Tetragonal CuMn2O3 from first principles

This crystal was modelled from CuNi2O3 (Cmmm; itself made from MnFe2O3 by substitution) by rearranging the Ni and Cu atoms into a pattern of space group I4/mmm, then replacing Ni by Mn.

VASP relaxed the cell in PBE, with PBE PAW potentials (O, Mn_pv, Cu), a 520 eV cutoff, Gaussian smearing of 0.1 eV. A copy was also relaxed with the machine-learned potential SevenNet-0.

Computing times, on virtual CPUs of a shared server
Method | k-points | One run
PBE (VASP) | 12×12×12 | 4.6 min on 2 CPUs
SevenNet-0 | n/a | under 1 s on 1 CPU
One run is the wall time to compute the 6-atom cell from scratch, at fixed geometry with those k-points, plus any analysis of its bands, orbitals and charges, which differs between methods.

A machine-learned potential finds that this structure, once disturbed, distorts and gains at least 21 meV per atom. The density of states is a broadened average over interpolated bands, and can be 20% or more from the value at the Fermi level itself. PBE often misses the gap of magnetic compounds like this one. The formation energy's elemental references include antiferromagnetic fcc Mn. Bulk CuMn2O3 was computed with parallel spins. At its relaxed geometry under PBE, one antiparallel start ends about 25 meV per magnetic atom higher, and no other order was tried.

Tetragonal, I4/mmm (No. 139), with a = 3.082 Å, c = 13.079 Å
O 4e (0, 0, 0.3235), 2a (0, 0, 0)
Mn 4e (0, 0, 0.1595)
Cu 2b (0, 0, 1/2)

Property | PBE | SevenNet-0
Formation energy (eV/atom) | −1.081 | n/a
Spin moment per atom (μB) | 1.50 | n/a
Volume per atom (Å³) | 10.35 | 10.65
Bulk modulus (GPa) | n/a | 141
Density of states at E_F (states/eV per atom) | 0.44 | n/a

It has no band gap in PBE, and the states at the Fermi level are mainly Mn d, O p and Cu d.

At 0 K, SevenNet-0 finds it unstable, with imaginary vibration in a supercell of 24 atoms (down to 187i cm⁻¹).